Relaxed structures: Hf2Ni12Si7

In Hf2Ni12Si7, every Hf atom was replaced by Ti, V, Zr or Ta. Each began in the structure of Hf2Ni12Si7, and the atoms and the lattice relaxed within its symmetry.

Hf2Ni12Si7 (P-3), relaxed in PBEsol:
{"group": "P-3", "cell": {"a": 9.137, "c": 3.494}, "sites": [["Hf", "2d", "1/3", "2/3", 0.2537], ["Ni", "6g", 0.0572, 0.4389, 0.7485], ["Ni", "6g", 0.1138, 0.2618, 0.251], ["Si", "1a", 0, 0, 0], ["Si", "6g", 0.1202, 0.7105, 0.7516]]}

Hf2Ni12Si7 (P-3), relaxed in r2SCAN+rVV10:
{"group": "P-3", "cell": {"a": 9.13, "c": 3.499}, "sites": [["Hf", "2d", "1/3", "2/3", 0.2534], ["Ni", "6g", 0.0571, 0.4388, 0.7484], ["Ni", "6g", 0.1138, 0.2621, 0.2494], ["Si", "1a", 0, 0, 0], ["Si", "6g", 0.1201, 0.7105, 0.7509]]}

Ti2Ni12Si7 (P-3), relaxed in PBEsol:
{"group": "P-3", "cell": {"a": 9.228, "c": 3.328}, "sites": [["Ni", "6g", 0.0583, 0.4406, 0.7486], ["Ni", "6g", 0.108, 0.2608, 0.2503], ["Si", "1a", 0, 0, 0], ["Si", "6g", 0.127, 0.7108, 0.7516], ["Ti", "2d", "1/3", "2/3", 0.2548]]}

V2Ni12Si7 (P-3), spin-polarized, relaxed in PBEsol:
{"group": "P-3", "cell": {"a": 9.25, "c": 3.259}, "sites": [["Ni", "6g", 0.0563, 0.4389, 0.7489], ["Ni", "6g", 0.1052, 0.2596, 0.2502], ["Si", "1a", 0, 0, 0], ["Si", "6g", 0.1325, 0.7104, 0.7516], ["V", "2d", "1/3", "2/3", 0.2529]]}

Zr2Ni12Si7 (P-3), relaxed in PBEsol:
{"group": "P-3", "cell": {"a": 9.125, "c": 3.526}, "sites": [["Ni", "6g", 0.0552, 0.4374, 0.7486], ["Ni", "6g", 0.114, 0.2616, 0.2511], ["Si", "1a", 0, 0, 0], ["Si", "6g", 0.1199, 0.7108, 0.7516], ["Zr", "2d", "1/3", "2/3", 0.2534]]}

Ta2Ni12Si7 (P-3), relaxed in PBEsol:
{"group": "P-3", "cell": {"a": 9.071, "c": 3.465}, "sites": [["Ni", "6g", 0.0538, 0.4385, 0.7488], ["Ni", "6g", 0.1105, 0.2632, 0.2512], ["Si", "1a", 0, 0, 0], ["Si", "6g", 0.127, 0.712, 0.7518], ["Ta", "2d", "1/3", "2/3", 0.2532]]}

Ta2Ni12Si7 (P-3), relaxed in r2SCAN+rVV10:
{"group": "P-3", "cell": {"a": 9.056, "c": 3.472}, "sites": [["Ni", "6g", 0.0535, 0.4384, 0.7486], ["Ni", "6g", 0.1105, 0.2635, 0.2497], ["Si", "1a", 0, 0, 0], ["Si", "6g", 0.127, 0.7121, 0.7512], ["Ta", "2d", "1/3", "2/3", 0.2527]]}

V2Ni12Si7 (P-3), held on the lattice of Hf2Ni12Si7, spin-polarized, relaxed in r2SCAN:
{"group": "P-3", "cell": {"a": 9.148, "c": 3.512}, "sites": [["Ni", "6g", 0.0507, 0.4345, 0.7483], ["Ni", "6g", 0.1103, 0.2642, 0.2447], ["Si", "1a", 0, 0, 0], ["Si", "6g", 0.1297, 0.7107, 0.7491], ["V", "2d", "1/3", "2/3", 0.2515]]}

V2Ni12Si7 (P-3), held on the lattice of Hf2Ni12Si7, spin-polarized, relaxed in PBEsol:
{"group": "P-3", "cell": {"a": 9.137, "c": 3.494}, "sites": [["Ni", "6g", 0.0493, 0.4344, 0.7485], ["Ni", "6g", 0.1086, 0.2639, 0.2474], ["Si", "1a", 0, 0, 0], ["Si", "6g", 0.1324, 0.7115, 0.7504], ["V", "2d", "1/3", "2/3", 0.2527]]}
